Computed properties of ZrTa2TiSi4 (Pmm2)

This crystal was built from ZrW2TiSi4 (Pmm2; itself made from TiSi by substitution) by replacing W by Ta.

How was it computed?
VASP relaxed the cell in LDA, with PBE PAW potentials (Si, Ti_sv, Zr_sv, Ta_pv), a 450 eV cutoff, Gaussian smearing of 0.1 eV. A copy was also relaxed with the machine-learned potential PET-OMAD-S.

Computing times, on virtual CPUs of a shared server
Method | k-points | One run
LDA (VASP) | 13×5×7 | 2.8 min on 1 CPU
LAK (VASP) | 13×5×7 | 3.6 min on 2 CPUs
PET-OMAD-S | n/a | under 1 s on 1 CPU
One run is the wall time to compute the 8-atom cell from scratch, at fixed geometry with those k-points, plus any analysis of its bands, orbitals and charges, which differs between methods.

The cell's proportions changed by 35% as it relaxed. A machine-learned potential finds that this structure, once disturbed, distorts and gains at least 32 meV per atom. The density of states is a broadened average over interpolated bands, and can be 20% or more from the value at the Fermi level itself.

What does the calculation predict?
Property | LDA | PET-OMAD-S
Formation energy (eV/atom) | −0.436 | −0.451
Volume per atom (Å³) | 15.46 | 15.95
Bulk modulus (GPa) | n/a | 147
Density of states at E_F (states/eV per atom) | 0.49 | n/a

It has no band gap in LDA, and the states at the Fermi level are mainly Ta d and Ti d.

What is known of its stability?
At 0 K, PET-OMAD-S finds it unstable, with imaginary vibration in a supercell of 64 atoms (down to 35i cm⁻¹). Local-orbital PBEsol in the program CP2K relaxes the crystal into a higher symmetry, or very nearly so.

Where are the atoms?
The crystal is orthorhombic (Pmm2). Its primitive cell in extended XYZ format, in Å:
8
Lattice="0 0 3.5854 7.5526 0 0 0 4.567 0" pbc="T T T"
Si 5.673 2.546 0
Si 1.88 2.546 0
Si 1.931 0.322 1.793
Si 5.622 0.322 1.793
Ti 0 2.468 1.793
Zr 0 0.186 0
Ta 3.776 0.149 0
Ta 3.776 2.449 1.793